Tetragonal InGaAlSb3 from first principles

InGaAlSb3 was modelled from InGaAlAs3 (I4mm; itself made from InAs by substitution) by replacing As by Sb.

Method
The geometry is from r2SCAN (VASP, 520 eV cutoff) under symmetry constraints. Values from PBEsol (VASP) and the machine-learned potential PET-MAD-S 1.6 follow a separate relaxation.

Computing times, on virtual CPUs of a shared Intel Xeon server
Method | k-points | One run
r2SCAN (VASP) | 10×10×10 | 4 min on 2 CPUs
PBEsol (VASP) | 10×10×10 | 3.1 min on 1 CPU
SCAN (VASP) | 10×10×10 | 13 min on 2 CPUs
r2SCAN-L (VASP) | 10×10×10 | 5.7 min on 2 CPUs
HSE06 (VASP) | 6×6×6 | 21 min on 16 CPUs
PET-MAD-S 1.6 | n/a | under 1 s on 1 CPU
One run is the wall time to compute the 6-atom cell from scratch, at fixed geometry with those k-points, plus any analysis of its bands, orbitals and charges, which differs between methods.

The density of states is a broadened average over interpolated bands, and can be 20% or more from the value at the Fermi level itself.

Structure
data_InGaAlSb3
_symmetry_space_group_name_H-M 'I4mm'
_symmetry_Int_Tables_number 107
_cell_length_a 3.924
_cell_length_b 3.924
_cell_length_c 21.194
_cell_angle_alpha 90
_cell_angle_beta 90
_cell_angle_gamma 90
loop_
_atom_site_label
_atom_site_fract_x
_atom_site_fract_y
_atom_site_fract_z
Al1 0 0 0.4874
Ga1 0 0 0.1453
Sb1 0 0 0.0184
Sb2 0 0 0.6775
Sb3 0 0 0.3597
In1 0 0 0.8118

Stability
At 0 K, PET-MAD-S 1.6 finds a vibration that is very soft or unstable.

Properties
Formation energy (eV/atom): r2SCAN gives 0.007, PBEsol gives 0.050, PET-MAD-S 1.6 gives −0.007
Volume per atom (Å³): r2SCAN gives 27.20, PBEsol gives 26.55, PET-MAD-S 1.6 gives 26.92
Bulk modulus (GPa): PET-MAD-S 1.6 gives 53
Density of states at E_F (states/eV per atom): r2SCAN gives 0.45, PBEsol gives 0.48

It has no band gap in r2SCAN.